Computed properties of CaTiO2Se (Pmm2)

CaTiO2Se was built from PbTiO2S (Pmm2; itself made from PbTiO3 by substitution) by replacing Pb by Sn, then replacing S by Se, then replacing Sn by Ca.

Structure relaxed by LDA in our DFT code. Also run on that structure: the hybrid HSE03 (our DFT code) and local-orbital PBEsol+U (SIESTA; U = 3.5 eV on Ti 3d). Relaxed separately: the machine-learned potential SevenNet-0.

Computing times, on virtual CPUs of a shared Intel Xeon (Granite Rapids) server
Method | k-points | One run
LDA (our DFT code) | 8×6×6 | 23 s on 1 CPU
PBEsol+U (SIESTA) | 8×6×6 | not given
r2SCAN (our DFT code) | 8×6×6 | 33 s on 1 CPU
HSE03 (our DFT code) | 4×3×4 | 89 s on 1 CPU
SevenNet-0 | n/a | under 1 s on 1 CPU
One run is the wall time to compute the 5-atom cell from scratch, at fixed geometry with those k-points, plus any analysis of its bands, orbitals and charges, which differs between methods.

A machine-learned potential finds that this structure, once disturbed, distorts and gains at least 237 meV per atom.

The crystal is orthorhombic (Pmm2). Its primitive cell in fractional coordinates:
a, b, c = 3.827, 4.966, 4.003 Å; α, β, γ = 90°, 90°, 90°
O 0 0.5 0.5706
O 0.5 0.5 0.0414
Se 0.5 0 0.4865
Ti 0.5 0.5 0.6043
Ca 0 0 0.9875

At 0 K, LDA finds it unstable, with imaginary vibration at the zone centre (down to 187i cm⁻¹).

Property | Method and value
Band gap (eV) | LDA gives 1.24, HSE03 gives 2.36, PBEsol+U gives 1.65
Formation energy (eV/atom) | LDA gives −2.560, SevenNet-0 gives −2.363
Volume per atom (Å³) | LDA gives 15.22, SevenNet-0 gives 16.99
Harmonic-mean electron mass (m_e) | LDA gives 0.444, PBEsol+U gives 0.532
Highest TO phonon at Γ (cm⁻¹) | LDA gives 638, SevenNet-0 gives 798

In LDA the gap is indirect.